Relaxed structures: MoSeTe

In a sheet of MoSeTe, every Mo atom was replaced by Zr, Sn, W or Re. Each began in the structure of MoSeTe, and the atoms and the in-plane lattice relaxed within its symmetry.

A sheet of ZrSeTe, relaxed in PBE (GPAW):
3
Lattice="3.8068 0 0 -1.9034 3.2968 0 0 0 16.5859" pbc="T T F"
Te 0 2.198 6.501
Zr 1.903 1.099 8.47
Se 0 2.198 10.036

A sheet of SnSeTe, unstable to distortion according to a learned potential, relaxed in PBE (GPAW):
3
Lattice="3.7488 0 0 -1.8744 3.2466 0 0 0 16.5461" pbc="T T F"
Te 0 2.164 6.186
Sn 1.874 1.082 8.542
Se 0 2.164 10.217

A sheet of ReSeTe, unstable to distortion according to a learned potential, relaxed in PBE (GPAW):
3
Lattice="3.5737 0 0 -1.7868 3.0949 0 0 0 16.4666" pbc="T T F"
Te 0 2.063 6.634
Re 1.787 1.032 8.356
Se 0 2.063 9.833

A sheet of SnSeTe, held on the lattice of MoSeTe, relaxed in PBE (GPAW):
3
Lattice="3.4321 0 0 -1.7161 2.9723 0 0 0 16.4973" pbc="T T F"
Te 0 1.982 5.537
Sn 1.716 0.991 8.7
Se 0 1.982 10.635
